Relaxed structures: Li2AuSn

Hydrostatic pressure was applied to Li2AuSn. The atoms and the lattice relaxed at each pressure.

Li2AuSn (F-43m), relaxed in TPSS (VASP):
{"group": "F-43m", "cell": {"a": 6.508}, "sites": [["Au", "4c", 0.25, 0.25, 0.25], ["Li", "4b", 0, 0, 0.5], ["Li", "4d", 0.25, 0.25, 0.75], ["Sn", "4a", 0, 0, 0]]}

Li2AuSn (F-43m), at 4 GPa, relaxed in PBEsol (VASP):
{"group": "F-43m", "cell": {"a": 6.324}, "sites": [["Au", "4c", 0.25, 0.25, 0.25], ["Li", "4b", 0, 0, 0.5], ["Li", "4d", 0.25, 0.25, 0.75], ["Sn", "4a", 0, 0, 0]]}

Li2AuSn (F-43m), at 4 GPa, relaxed in LDA (GPAW):
{"group": "F-43m", "cell": {"a": 6.267}, "sites": [["Au", "4c", 0.25, 0.25, 0.25], ["Li", "4b", 0, 0, 0.5], ["Li", "4d", 0.25, 0.25, 0.75], ["Sn", "4a", 0, 0, 0]]}

Li2AuSn (F-43m), at 4 GPa, relaxed in TPSS (VASP):
{"group": "F-43m", "cell": {"a": 6.384}, "sites": [["Au", "4c", 0.25, 0.25, 0.25], ["Li", "4b", 0, 0, 0.5], ["Li", "4d", 0.25, 0.25, 0.75], ["Sn", "4a", 0, 0, 0]]}

Li2AuSn (F-43m), at 8 GPa, relaxed in PBEsol (VASP):
{"group": "F-43m", "cell": {"a": 6.235}, "sites": [["Au", "4c", 0.25, 0.25, 0.25], ["Li", "4b", 0, 0, 0.5], ["Li", "4d", 0.25, 0.25, 0.75], ["Sn", "4a", 0, 0, 0]]}

Li2AuSn (F-43m), at 8 GPa, relaxed in LDA (GPAW):
{"group": "F-43m", "cell": {"a": 6.186}, "sites": [["Au", "4c", 0.25, 0.25, 0.25], ["Li", "4b", 0, 0, 0.5], ["Li", "4d", 0.25, 0.25, 0.75], ["Sn", "4a", 0, 0, 0]]}

Li2AuSn (F-43m), at 8 GPa, relaxed in TPSS (VASP):
{"group": "F-43m", "cell": {"a": 6.288}, "sites": [["Au", "4c", 0.25, 0.25, 0.25], ["Li", "4b", 0, 0, 0.5], ["Li", "4d", 0.25, 0.25, 0.75], ["Sn", "4a", 0, 0, 0]]}

Li2AuSn (F-43m), at 16 GPa, relaxed in PBEsol (VASP):
{"group": "F-43m", "cell": {"a": 6.099}, "sites": [["Au", "4c", 0.25, 0.25, 0.25], ["Li", "4b", 0, 0, 0.5], ["Li", "4d", 0.25, 0.25, 0.75], ["Sn", "4a", 0, 0, 0]]}

Li2AuSn (F-43m), at 16 GPa, relaxed in LDA (GPAW):
{"group": "F-43m", "cell": {"a": 6.058}, "sites": [["Au", "4c", 0.25, 0.25, 0.25], ["Li", "4b", 0, 0, 0.5], ["Li", "4d", 0.25, 0.25, 0.75], ["Sn", "4a", 0, 0, 0]]}

Li2AuSn (F-43m), at 16 GPa, relaxed in TPSS (VASP):
{"group": "F-43m", "cell": {"a": 6.143}, "sites": [["Au", "4c", 0.25, 0.25, 0.25], ["Li", "4b", 0, 0, 0.5], ["Li", "4d", 0.25, 0.25, 0.75], ["Sn", "4a", 0, 0, 0]]}
